Relaxed structures: TiWRuAl2

A uniaxial stress strained TiWRuAl2 along [100]. Positive strain is tensile. The atoms and the rest of the lattice relaxed, so that the only stress is the imposed one.

TiWRuAl2 (I4mm), unstable to distortion according to a learned potential, relaxed in PBEsol (VASP):
{"group": "I4mm", "cell": {"a": 3.106, "c": 15.129}, "sites": [["Al", "2a", 0, 0, 0.1932], ["Al", "2a", 0, 0, 0.7981], ["Ru", "2a", 0, 0, 0.6058], ["Ti", "2a", 0, 0, 0.0055], ["W", "2a", 0, 0, 0.3973]]}

TiWRuAl2 (I4mm), -1% uniaxial strain along [100], relaxed in r2SCAN (VASP):
{"group": "Imm2", "cell": {"a": 3.087, "b": 3.139, "c": 15.215}, "sites": [["Al", "2b", 0, 0.5, 0.1937], ["Al", "2b", 0, 0.5, 0.7971], ["Ru", "2b", 0, 0.5, 0.6068], ["Ti", "2b", 0, 0.5, 0.0061], ["W", "2b", 0, 0.5, 0.3963]]}

TiWRuAl2 (I4mm), -1% uniaxial strain along [100], relaxed in PBEsol (VASP):
{"group": "Imm2", "cell": {"a": 3.075, "b": 3.125, "c": 15.165}, "sites": [["Al", "2a", 0, 0, 0.1932], ["Al", "2a", 0, 0, 0.798], ["Ru", "2a", 0, 0, 0.6057], ["Ti", "2a", 0, 0, 0.0058], ["W", "2a", 0, 0, 0.3973]]}

TiWRuAl2 (I4mm), +1% uniaxial strain along [100], relaxed in r2SCAN (VASP):
{"group": "Imm2", "cell": {"a": 3.096, "b": 3.149, "c": 15.168}, "sites": [["Al", "2b", 0, 0.5, 0.2028], ["Al", "2b", 0, 0.5, 0.8061], ["Ru", "2b", 0, 0.5, 0.3932], ["Ti", "2b", 0, 0.5, 0.9941], ["W", "2b", 0, 0.5, 0.6038]]}

TiWRuAl2 (I4mm), +1% uniaxial strain along [100], relaxed in PBEsol (VASP):
{"group": "Imm2", "cell": {"a": 3.086, "b": 3.137, "c": 15.104}, "sites": [["Al", "2a", 0, 0, 0.2019], ["Al", "2a", 0, 0, 0.8066], ["Ru", "2a", 0, 0, 0.3942], ["Ti", "2a", 0, 0, 0.9945], ["W", "2a", 0, 0, 0.6027]]}

TiWRuAl2 (I4mm), +2% uniaxial strain along [100], relaxed in r2SCAN (VASP):
{"group": "Imm2", "cell": {"a": 3.081, "b": 3.18, "c": 15.13}, "sites": [["Al", "2b", 0, 0.5, 0.2029], ["Al", "2b", 0, 0.5, 0.8059], ["Ru", "2b", 0, 0.5, 0.3931], ["Ti", "2b", 0, 0.5, 0.9942], ["W", "2b", 0, 0.5, 0.6039]]}

TiWRuAl2 (I4mm), +2% uniaxial strain along [100], relaxed in PBEsol (VASP):
{"group": "Imm2", "cell": {"a": 3.07, "b": 3.168, "c": 15.066}, "sites": [["Al", "2b", 0, 0.5, 0.202], ["Al", "2b", 0, 0.5, 0.8064], ["Ru", "2b", 0, 0.5, 0.3942], ["Ti", "2b", 0, 0.5, 0.9945], ["W", "2b", 0, 0.5, 0.6028]]}

TiWRuAl2 (I4mm), +2% uniaxial strain along [100], other dimensions held, relaxed in r2SCAN (VASP):
{"group": "Imm2", "cell": {"a": 3.118, "b": 3.18, "c": 15.186}, "sites": [["Al", "2a", 0, 0, 0.2024], ["Al", "2a", 0, 0, 0.8063], ["Ru", "2a", 0, 0, 0.3932], ["Ti", "2a", 0, 0, 0.9944], ["W", "2a", 0, 0, 0.6037]]}

TiWRuAl2 (I4mm), +2% uniaxial strain along [100], other dimensions held, relaxed in PBEsol (VASP):
{"group": "Imm2", "cell": {"a": 3.106, "b": 3.168, "c": 15.128}, "sites": [["Al", "2b", 0, 0.5, 0.2015], ["Al", "2b", 0, 0.5, 0.8068], ["Ru", "2b", 0, 0.5, 0.3943], ["Ti", "2b", 0, 0.5, 0.9947], ["W", "2b", 0, 0.5, 0.6026]]}
